Relaxed structures: CaMn3V4O12

In CaMn3V4O12, one V atom in 8 was replaced by Cr or Fe. All runs used one cell of 40 atoms, in which the atoms and the lattice relaxed.

Cr substituting for V in CaMn3V4O12 (Im-3), 1 in 8, spin-polarized, relaxed in r2SCAN:
{"group": "R-3", "cell": {"a": 10.434, "c": 12.753}, "sites": [["Ca", "6c", 0, 0, 0.2516], ["Cr", "3b", 0, 0, 0.5], ["Mn", "18f", 0.0002, 0.4993, 0.2498], ["O", "18f", 0.0171, 0.1617, 0.9126], ["O", "18f", 0.0178, 0.1635, 0.4113], ["O", "18f", 0.0417, 0.2651, 0.2069], ["O", "18f", 0.0435, 0.2638, 0.708], ["V", "3a", 0, 0, 0], ["V", "9d", 0, 0.5, 0.5], ["V", "9e", 0, 0.5, 0]]}

Cr substituting for V in CaMn3V4O12 (Im-3), 1 in 8, spin-polarized, relaxed in PBEsol:
{"group": "R-3", "cell": {"a": 10.369, "c": 12.673}, "sites": [["Ca", "6c", 0, 0, 0.2522], ["Cr", "3b", 0, 0, 0.5], ["Mn", "18f", 0.0007, 0.4988, 0.2492], ["O", "18f", 0.0171, 0.162, 0.4115], ["O", "18f", 0.0183, 0.1625, 0.9122], ["O", "18f", 0.0415, 0.2642, 0.708], ["O", "18f", 0.0421, 0.2645, 0.208], ["V", "3a", 0, 0, 0], ["V", "9d", 0, 0.5, 0.5], ["V", "9e", 0, 0.5, 0]]}

Fe substituting for V in CaMn3V4O12 (Im-3), 1 in 8, spin-polarized, relaxed in r2SCAN:
{"group": "R-3", "cell": {"a": 10.454, "c": 12.747}, "sites": [["Ca", "6c", 0, 0, 0.253], ["Fe", "3b", 0, 0, 0.5], ["Mn", "18f", 0.0004, 0.4982, 0.2488], ["O", "18f", 0.017, 0.1633, 0.4101], ["O", "18f", 0.0192, 0.1635, 0.9115], ["O", "18f", 0.0412, 0.2651, 0.7072], ["O", "18f", 0.044, 0.2654, 0.2084], ["V", "3a", 0, 0, 0], ["V", "9d", 0, 0.5, 0.5], ["V", "9e", 0, 0.5, 0]]}

Fe substituting for V in CaMn3V4O12 (Im-3), 1 in 8, spin-polarized, relaxed in PBEsol:
{"group": "R-3", "cell": {"a": 10.376, "c": 12.65}, "sites": [["Ca", "6c", 0, 0, 0.2529], ["Fe", "3b", 0, 0, 0.5], ["Mn", "18f", 0.0028, 0.4984, 0.2478], ["O", "18f", 0.0183, 0.1627, 0.9121], ["O", "18f", 0.0206, 0.1685, 0.4092], ["O", "18f", 0.0411, 0.2652, 0.2077], ["O", "18f", 0.0416, 0.2613, 0.7077], ["V", "3a", 0, 0, 0], ["V", "9d", 0, 0.5, 0.5], ["V", "9e", 0, 0.5, 0]]}

Fe substituting for V in CaMn3V4O12 (Im-3), 1 in 8, spin-polarized, relaxed in HSE06:
{"group": "R-3", "cell": {"a": 10.46, "c": 12.748}, "sites": [["Ca", "6c", 0, 0, 0.2518], ["Fe", "3b", 0, 0, 0.5], ["Mn", "18f", 0.0007, 0.5012, 0.7512], ["O", "18f", 0.0153, 0.1639, 0.9115], ["O", "18f", 0.0166, 0.1649, 0.4105], ["O", "18f", 0.0412, 0.2648, 0.7036], ["O", "18f", 0.0462, 0.2645, 0.2074], ["V", "3a", 0, 0, 0], ["V", "9d", 0, 0.5, 0.5], ["V", "9e", 0, 0.5, 0]]}
